BaSc4Si3 (P4/mmm)

This crystal was derived from BaMg4Si3 (P4/mmm) by replacing Mg by Sc.

Method
The DFT code relaxed the cell in PBE, with the DFT code's soft PAW datasets, plane waves to 420 eV, Gaussian smearing of 0.1 eV. A copy was also relaxed with the machine-learned potential SevenNet-l3i5.

Computing times, on virtual CPUs of a shared Intel Xeon (Granite Rapids) server
Method | k-points | One run
PBE | 8×8×4 | 25 s on 1 CPU
SevenNet-l3i5 | n/a | under 1 s on 1 CPU
One run is the wall time to compute the 8-atom cell from scratch, at fixed geometry with those k-points, plus any analysis of its bands, orbitals and charges, which differs between methods.

The density of states is a broadened average over interpolated bands, and can be 20% or more from the value at the Fermi level itself.

Structure
The crystal is tetragonal, P4/mmm (No. 123), with a = 4.600 Å, c = 9.013 Å. Its sites are Sc 4i (0, 1/2, 0.325); Si 1b (0, 0, 1/2), 2h (1/2, 1/2, 0.147); Ba 1a (0, 0, 0).

Properties
Property | Method and value
Formation energy (eV/atom) | PBE gives −0.512, SevenNet-l3i5 gives −0.493
Volume per atom (Å³) | PBE gives 23.84, SevenNet-l3i5 gives 24.22
Bulk modulus (GPa) | PBE gives 59, SevenNet-l3i5 gives 64
Density of states at E_F (states/eV per atom) | PBE gives 0.75
Shear modulus (GPa) | PBE gives 37, SevenNet-l3i5 gives 27
Debye temperature from elasticity (K) | PBE gives 375, SevenNet-l3i5 gives 321
Highest phonon at Γ (cm⁻¹) | PBE gives 331, SevenNet-l3i5 gives 268

It has no band gap in PBE.

Stability
At 0 K, PBE finds no imaginary vibration at the zone centre.